Computed properties of La2SnI2 (R-3m)

The starting structure is a calculated one from the Open Quantum Materials Database.

VASP relaxed the cell in HSE06+D3, with PBE PAW potentials (Sn_d, I_GW, La), a 450 eV cutoff, Gaussian smearing of 0.02 eV, 25% exact exchange screened at 0.2 1/Å, and energies, forces and stresses corrected to twice the k-points along each axis by r2SCAN's change. That geometry also served for LDA+SOC (VASP). A copy was also relaxed with r2SCAN+D3(BJ) (our DFT code).

Computing times, on virtual CPUs of a shared AMD EPYC server
Method | k-points | One run
HSE06+D3 (VASP) | 4×4×4 | not given
r2SCAN+D3(BJ) (our DFT code) | 6×6×6 | 34 s on 1 CPU
LDA+SOC (VASP) | 6×6×6 | not given
TPSS (VASP) | 6×6×6 | not given
CAM-B3LYP (VASP) | 3×3×3 | not given
RPA@r2SCAN (VASP) | n/a | not given
One run is the wall time to compute the 5-atom cell from scratch, at fixed geometry with those k-points, plus any analysis of its bands, orbitals and charges, which differs between methods. Semilocal runs correct the energies, forces and stresses of HSE06+D3 (VASP) for a coarse k-mesh, and a single run's time leaves them out. The RPA's time for a cell covers about twenty starts of its program, on the primitive cell and several k-meshes, which count as one run.

The formation energy's elemental references include the I2 molecule. HSE06+D3 (VASP): In tests on layered crystals, this functional mostly had a layer's own lattice within 1%, but put the layers 2 to 3% too far apart. The HSE06+D3 k-mesh is coarse, which can put its gap about 0.05 eV off.

Trigonal, R-3m (No. 166, hexagonal axes), with a = 4.629 Å, c = 32.946 Å
Sn 3a (0, 0, 0)
I 6c (0, 0, 0.2198)
La 6c (0, 0, 0.3876)

At 0 K, optPBE-vdW in the program VASP finds no imaginary vibration at the zone centre. The RPA's numerical error is about 5 meV per atom in a crystal with a clear gap and 15 in one without, or at times three times that, so it doesn't resolve smaller differences. In RPA@r2SCAN (VASP), at the HSE06+D3 geometry, this crystal's formation energy from the elements is −1.429 eV/atom.

Property | Method and value
Band gap (eV) | HSE06+D3 gives 0.56, r2SCAN+D3(BJ) gives 0.46, LDA+SOC gives 0.10
Formation energy (eV/atom) | r2SCAN+D3(BJ) gives −1.580
Volume per atom (Å³) | HSE06+D3 gives 40.75, r2SCAN+D3(BJ) gives 40.39
Harmonic-mean electron mass (m_e) | r2SCAN+D3(BJ) gives 0.396
Harmonic-mean hole mass (m_e) | r2SCAN+D3(BJ) gives 0.71

In HSE06+D3 the gap is indirect; the valence edge is mainly Sn p and La d; the conduction edge is mainly La d. CAM-B3LYP typically makes a semiconductor's gap 2.5 eV too wide. The hybrid CAM-B3LYP in the program VASP disagrees on the band gap, giving 3.47 eV.